Crystal record: ZrGaNi6 (P4/mmm)

ZrGaNi6 was modelled from TiCoNi6 (P4/mmm) by replacing Ti by Zr, then replacing Co by Ga.

Method
The geometry is from r2SCAN (our DFT code, 500 eV cutoff) under symmetry constraints. Values from the hybrid HSE06 (our DFT code), PBEsol (our DFT code) and the machine-learned potential MACE-MPA-0 follow a separate relaxation.

Computing times, on virtual CPUs of a shared AMD EPYC server
Method | k-points | One run
r2SCAN (our DFT code) | 8×8×11 | 67 s on 1 CPU
PBEsol (our DFT code) | 8×8×11 | 47 s on 1 CPU
r2SCAN+rVV10 (our DFT code) | 8×8×11 | 42 s on 1 CPU
MN15-L (VASP) | 8×8×11 | not given
HSE06 (our DFT code) | 7×7×9 | 52 s on 8 CPUs
HISS (our DFT code) | 7×7×9 | 40 s on 8 CPUs
MACE-MPA-0 | n/a | under 1 s on 1 CPU
PBEsol+DMFT (w2dynamics) | 12×8×8 | not given
One run is the wall time to compute the 8-atom cell from scratch, at fixed geometry with those k-points, plus any analysis of its bands, orbitals and charges, which differs between methods. DMFT's k-points and times are for primitive cells, which can have fewer atoms, and one run covers its bands and all the iterations of its loop.

The properties listed below are for a state with no moment on Ni. HSE06 tends to make a metal's bands too wide and its moments too large, so a GGA is often nearer to measurement. The density of states is a broadened average over interpolated bands, and can be 20% or more from the value at the Fermi level itself.

Structure
The crystal is tetragonal (P4/mmm). Its primitive cell in POSCAR format:
ZrGaNi6
1.0
5.1415 0 0
0 5.1415 0
0 0 3.6118
Zr Ga Ni
1 1 6
Direct
0 0 0
0.5 0.5 0
0 0.5 0
0.5 0 0
0.2588 0.2588 0.5
0.7412 0.7412 0.5
0.7412 0.2588 0.5
0.2588 0.7412 0.5

Properties
Property | Method and value
Formation energy (eV/atom) | r2SCAN gives −0.323, HSE06 gives −0.332, PBEsol gives −0.382, MACE-MPA-0 gives −0.358
Volume per atom (Å³) | r2SCAN gives 11.93, HSE06 gives 11.92, PBEsol gives 11.81, MACE-MPA-0 gives 12.46
Bulk modulus (GPa) | r2SCAN gives 194, HSE06 gives 188, PBEsol gives 198, MACE-MPA-0 gives 177
Density of states at E_F (states/eV per atom) | r2SCAN gives 0.80, HSE06 gives 0.39, PBEsol gives 0.81
Shear modulus (GPa) | r2SCAN gives 75, HSE06 gives 78, PBEsol gives 78, MACE-MPA-0 gives 78
Debye temperature from elasticity (K) | r2SCAN gives 423, HSE06 gives 432, PBEsol gives 432, MACE-MPA-0 gives 434

It has no band gap in r2SCAN, and the states at the Fermi level are mainly Ni d. It has none in HSE06 or HISS either. Dynamical mean-field theory (PBEsol+DMFT in w2dynamics; U = 8.5 eV and J = 0.93 eV on Ni d) describes the paramagnet at 600 K. Such results depend on U and J. The paramagnet is a Fermi liquid. It has a mass enhancement of 1.5 and no large unscreened d moment.

Stability
At 0 K, PBEsol finds no imaginary vibration at the zone centre.